Magnetic moments of Ba4Zr3MnO12 (P4/mmm)

The starting structure is that of Ba4Zr3TiO12 (P4/mmm), with Ti replaced by Mn.

Method
VASP relaxed the atoms and the lattice in PBE+U, with PBE PAW potentials (O, Mn_pv, Zr_sv, Ba_sv_GW), a 520 eV cutoff, Gaussian smearing of 0.05 eV, U = 3.9 eV on Mn d and 6×6×2 k-points along the computed cell's own vectors. r2SCAN was run once at that geometry, with no U, from the same starting spins. The spins are collinear and spin–orbit coupling is left out, so no moment has an orbital part. An atom's moment is the part within a sphere round it, so the atoms' moments needn't add up to the cell's. In a test, such moments on V to Ni lay typically 0.2 to 0.4 μB from measured ordered moments.

Computing times, on virtual CPUs of a shared server
Method | k-points | Work | Runs | Total CPU time
PBE+U (VASP) | 6×6×2 | 1 cell of 20 atoms, relaxed | 5 | 3 h
r2SCAN (VASP) | 6×6×2 | 1 cell of 20 atoms, fixed geometry | 1 | 57 min
A total includes any relaxation, mostly from another method's geometry, and further runs for band edges, spin states, other properties or references, whose cells and meshes can differ.

In a metal, r2SCAN tends to overstate moments. The PBE+U formation energy is against the pure elements, each relaxed by the same method but with no U on Mn. It includes the fitted corrections of Wang et al. (2021) that the Materials Project uses: −0.687 eV for each O and −1.668 eV for each Mn. In a test on known compounds, such values lay typically 0.05 eV per atom from measured enthalpies, and over 0.18 in one case of ten. It doesn't show whether the crystal is stable against other compounds.

Results
Property | Method and value
Net spin moment of the 20-atom cell | PBE+U gives 3.08 μB, r2SCAN gives 3.47 μB
Formation energy | PBE+U gives −3.397 eV/atom
Volume | PBE+U gives 14.59 Å³ per atom

In PBE+U the state given has parallel spins, and no gap or one of under 0.1 eV. Its spins started with sizes of 5 μB on Mn. The crystal was relaxed from a start with parallel spins. No other order was tried, so the true one is left open. The relaxation kept the symmetry of the atoms and their starting spins. Any distortions of under 0.02 Å were then averaged out.

Structure
The crystal is tetragonal, P4/mmm (No. 123), with a = 4.199 Å, c = 16.551 Å. These and the sites are of the conventional cell, and the computed one has 20 atoms.

Element | Site | Position | Spin moment in PBE+U (μB) | Spin moment in r2SCAN (μB)
O | 2f | 0, 1/2, 0 | −0.18 | −0.02
O | 4i | 0, 1/2, 0.2457 | −0.01 | 0.01
O | 2e | 0, 1/2, 1/2 | 0.00 | 0.00
O | 2h | 1/2, 1/2, 0.1160 | −0.08 | 0.04
O | 2h | 1/2, 1/2, 0.3718 | −0.01 | 0.00
Mn | 1c | 1/2, 1/2, 0 | 3.61 | 3.23
Zr | 2h | 1/2, 1/2, 0.2440 | 0.00 | 0.00
Zr | 1d | 1/2, 1/2, 1/2 | 0.00 | 0.00
Ba | 2g | 0, 0, 0.1147 | 0.00 | 0.00
Ba | 2g | 0, 0, 0.3714 | 0.00 | 0.00